Relaxed structures: MgCuSn

One point defect at a time was put into MgCuSn: Cu vacancy; Sn vacancy. The perfect cell has 24 atoms. Its lattice was held, and the atoms relaxed.

A neutral Cu vacancy in MgCuSn (F-43m), 24-atom cell, relaxed in PBEsol (VASP):
{"group": "F-43m", "cell": {"a": 12.311}, "sites": [["Cu", "4b", 0, 0, 0.5], ["Cu", "24g", 0.0015, 0.25, 0.75], ["Mg", "16e", 0.1176, 0.1176, 0.8824], ["Mg", "16e", 0.123, 0.123, 0.377], ["Sn", "16e", 0.1266, 0.1266, 0.6266], ["Sn", "16e", 0.1295, 0.1295, 0.1295]]}

A neutral Sn vacancy in MgCuSn (F-43m), 24-atom cell, relaxed in PBEsol (VASP):
{"group": "F-43m", "cell": {"a": 12.311}, "sites": [["Cu", "16e", 0.1193, 0.1193, 0.6193], ["Cu", "16e", 0.1259, 0.1259, 0.1259], ["Mg", "4a", 0, 0, 0], ["Mg", "4b", 0, 0, 0.5], ["Mg", "24g", 0.0085, 0.25, 0.75], ["Sn", "4c", 0.25, 0.25, 0.25], ["Sn", "24f", 0, 0, 0.248]]}
